Relaxed structures: Ba2RuNbO6

A uniaxial stress strained Ba2RuNbO6 along [110]. Positive strain is tensile. The atoms and the rest of the lattice relaxed, so that the only stress is the imposed one.

Ba2RuNbO6 (P4/mmm), +1% uniaxial strain along [110], spin-polarized, relaxed in r2SCAN (VASP):
{"group": "Cmmm", "cell": {"a": 5.741, "b": 5.819, "c": 8.059}, "sites": [["Ba", "4l", 0, 0.5, 0.2672], ["Nb", "2a", 0, 0, 0], ["O", "4e", 0.25, 0.25, 0], ["O", "4f", 0.25, 0.25, 0.5], ["O", "4k", 0, 0, 0.2426], ["Ru", "2d", 0, 0, 0.5]]}

Ba2RuNbO6 (P4/mmm), +1% uniaxial strain along [110], spin-polarized, relaxed in PBEsol (VASP):
{"group": "Cmmm", "cell": {"a": 5.694, "b": 5.774, "c": 7.982}, "sites": [["Ba", "4l", 0, 0.5, 0.2663], ["Nb", "2a", 0, 0, 0], ["O", "4e", 0.25, 0.25, 0], ["O", "4f", 0.25, 0.25, 0.5], ["O", "4k", 0, 0, 0.2448], ["Ru", "2d", 0, 0, 0.5]]}

Ba2RuNbO6 (P4/mmm), +2% uniaxial strain along [110], spin-polarized, relaxed in r2SCAN (VASP):
{"group": "Cmmm", "cell": {"a": 5.721, "b": 5.876, "c": 8.046}, "sites": [["Ba", "4l", 0, 0.5, 0.2671], ["Nb", "2a", 0, 0, 0], ["O", "4e", 0.25, 0.25, 0], ["O", "4f", 0.25, 0.25, 0.5], ["O", "4k", 0, 0, 0.2426], ["Ru", "2d", 0, 0, 0.5]]}

Ba2RuNbO6 (P4/mmm), +2% uniaxial strain along [110], spin-polarized, relaxed in PBEsol (VASP):
{"group": "Cmmm", "cell": {"a": 5.672, "b": 5.831, "c": 7.971}, "sites": [["Ba", "4l", 0, 0.5, 0.2662], ["Nb", "2a", 0, 0, 0], ["O", "4e", 0.25, 0.25, 0], ["O", "4f", 0.25, 0.25, 0.5], ["O", "4k", 0, 0, 0.2448], ["Ru", "2d", 0, 0, 0.5]]}

Ba2RuNbO6 (P4/mmm), +3% uniaxial strain along [110], spin-polarized, relaxed in r2SCAN (VASP):
{"group": "Cmmm", "cell": {"a": 5.702, "b": 5.934, "c": 8.033}, "sites": [["Ba", "4l", 0, 0.5, 0.267], ["Nb", "2a", 0, 0, 0], ["O", "4e", 0.25, 0.25, 0], ["O", "4f", 0.25, 0.25, 0.5], ["O", "4k", 0, 0, 0.2426], ["Ru", "2d", 0, 0, 0.5]]}

Ba2RuNbO6 (P4/mmm), +3% uniaxial strain along [110], spin-polarized, relaxed in PBEsol (VASP):
{"group": "Cmmm", "cell": {"a": 5.652, "b": 5.888, "c": 7.959}, "sites": [["Ba", "4l", 0, 0.5, 0.2661], ["Nb", "2a", 0, 0, 0], ["O", "4e", 0.25, 0.25, 0], ["O", "4f", 0.25, 0.25, 0.5], ["O", "4k", 0, 0, 0.2449], ["Ru", "2d", 0, 0, 0.5]]}

Ba2RuNbO6 (P4/mmm), +3% uniaxial strain along [110], other dimensions held, spin-polarized, relaxed in r2SCAN (VASP):
{"group": "Cmmm", "cell": {"a": 5.761, "b": 5.934, "c": 8.073}, "sites": [["Ba", "4l", 0, 0.5, 0.2674], ["Nb", "2a", 0, 0, 0], ["O", "4e", 0.25, 0.25, 0], ["O", "4f", 0.25, 0.25, 0.5], ["O", "4k", 0, 0, 0.2421], ["Ru", "2d", 0, 0, 0.5]]}

Ba2RuNbO6 (P4/mmm), +3% uniaxial strain along [110], other dimensions held, spin-polarized, relaxed in PBEsol (VASP):
{"group": "Cmmm", "cell": {"a": 5.716, "b": 5.888, "c": 7.994}, "sites": [["Ba", "4l", 0, 0.5, 0.2664], ["Nb", "2a", 0, 0, 0], ["O", "4e", 0.25, 0.25, 0], ["O", "4f", 0.25, 0.25, 0.5], ["O", "4k", 0, 0, 0.2444], ["Ru", "2d", 0, 0, 0.5]]}
